Er3Mn2V3O14 (R-3m)

The starting structure is that of Y3Mn2Sb3O14 (R-3m), with Y replaced by Er, and Sb replaced by V.

VASP relaxed the atoms and the lattice in PBE+U, with PBE PAW potentials (O, V_pv, Mn_pv, Er_3), a 520 eV cutoff, Gaussian smearing of 0.05 eV, U = 3.25 eV on V d, U = 3.9 eV on Mn d and 4×4×4 k-points along the computed cell's own vectors. r2SCAN was run once at that geometry, with no U, from the same starting spins. The spins are collinear and spin–orbit coupling is left out, so no moment has an orbital part. An atom's moment is the part within a sphere round it, so the atoms' moments needn't add up to the cell's. In a test, such moments on V to Ni lay typically 0.2 to 0.4 μB from measured ordered moments. In a test, a search of spin orders like the one below ended with antiparallel spins for three in four known antiferromagnets, and with parallel ones for seven in eight ferromagnets.

Computing times, on virtual CPUs of a shared Intel Xeon server
Method | k-points | Work | Runs | Total CPU time
PBE+U (VASP) | 4×4×4 | 1 cell of 22 atoms, relaxed | 7 | 8.3 h
r2SCAN (VASP) | 4×4×4 | 1 cell of 22 atoms, fixed geometry | 1 | 55 min
A total includes any relaxation, mostly from another method's geometry, and further runs for band edges, spin states, other properties or references, whose cells and meshes can differ.

A machine-learned potential finds that the relaxed structure, once disturbed, distorts and gains about 5 meV per atom or more. The 4f electrons of Er are frozen in the core, as in Er³⁺, so no computed moment includes theirs. By Hund's rules the free ion has 9 μB, from spin and orbit together, and a crystal's field can lower that. In a metal, r2SCAN tends to overstate moments. The PBE+U formation energy is against the pure elements, each relaxed by the same method but with no U on V or Mn. It includes the fitted corrections of Wang et al. (2021) that the Materials Project uses: −0.687 eV for each O, −1.700 eV for each V and −1.668 eV for each Mn. In a test on known compounds, such values lay typically 0.05 eV per atom from measured enthalpies, and over 0.18 in one case of ten. It doesn't show whether the crystal is stable against other compounds.

The crystal is trigonal (R-3m). Its 22-atom cell in JSON:
{"lattice_angstrom": [[3.5724, 2.0625, 5.6248], [-3.5724, 2.0625, 5.6248], [0.0, -4.1251, 5.6248]], "species": ["O", "O", "O", "O", "O", "O", "O", "O", "O", "O", "O", "O", "O", "O", "V", "V", "V", "Mn", "Mn", "Er", "Er", "Er"], "fractional": [[0.8808, 0.8808, 0.8808], [0.1192, 0.1192, 0.1192], [0.8241, 0.4283, 0.8241], [0.8241, 0.8241, 0.4283], [0.4283, 0.8241, 0.8241], [0.1759, 0.5717, 0.1759], [0.1759, 0.1759, 0.5717], [0.5717, 0.1759, 0.1759], [0.4158, 0.8331, 0.4158], [0.4158, 0.4158, 0.8331], [0.8331, 0.4158, 0.4158], [0.5842, 0.1669, 0.5842], [0.5842, 0.5842, 0.1669], [0.1669, 0.5842, 0.5842], [0.5, 0.0, 0.5], [0.5, 0.5, 0.0], [0.0, 0.5, 0.5], [0.0, 0.0, 0.0], [0.5, 0.5, 0.5], [0.0, 0.5, 0.0], [0.0, 0.0, 0.5], [0.5, 0.0, 0.0]]}

Spin moments in μB, without the 4f electrons of Er, in the same order of atoms:
PBE+U: −0.02 −0.02 −0.05 −0.05 −0.05 −0.05 −0.05 −0.05 −0.07 −0.07 −0.07 −0.07 −0.07 −0.07 0.84 0.84 0.84 4.50 3.42 0.02 0.02 0.02
r2SCAN: 0.01 0.01 −0.03 −0.03 −0.03 −0.03 −0.03 −0.03 −0.04 −0.04 −0.04 −0.04 −0.04 −0.04 0.75 0.75 0.75 4.41 3.27 0.02 0.02 0.02

Net spin moment of the 22-atom cell, without the 4f electrons of Er: PBE+U gives 10.00 μB, r2SCAN gives 9.99 μB
Formation energy: PBE+U gives −2.910 eV/atom
Volume: PBE+U gives 11.30 Å³ per atom

In PBE+U the state given has parallel spins, and no gap or one of under 0.1 eV. Its spins started with sizes of 3 μB on V and 5 μB on Mn. The crystal was first relaxed from a start with parallel spins, and two other patterns of signs were then tried at that geometry. The first state is the one given. The nearest other had antiparallel spins that don't cancel, with a net moment of 8.00 μB for this cell, and lay 63 meV per atom of Mn or V above it. An order that wasn't tried may lie lower. The relaxation kept the symmetry of the atoms and their starting spins. Any distortions of under 0.02 Å were then averaged out.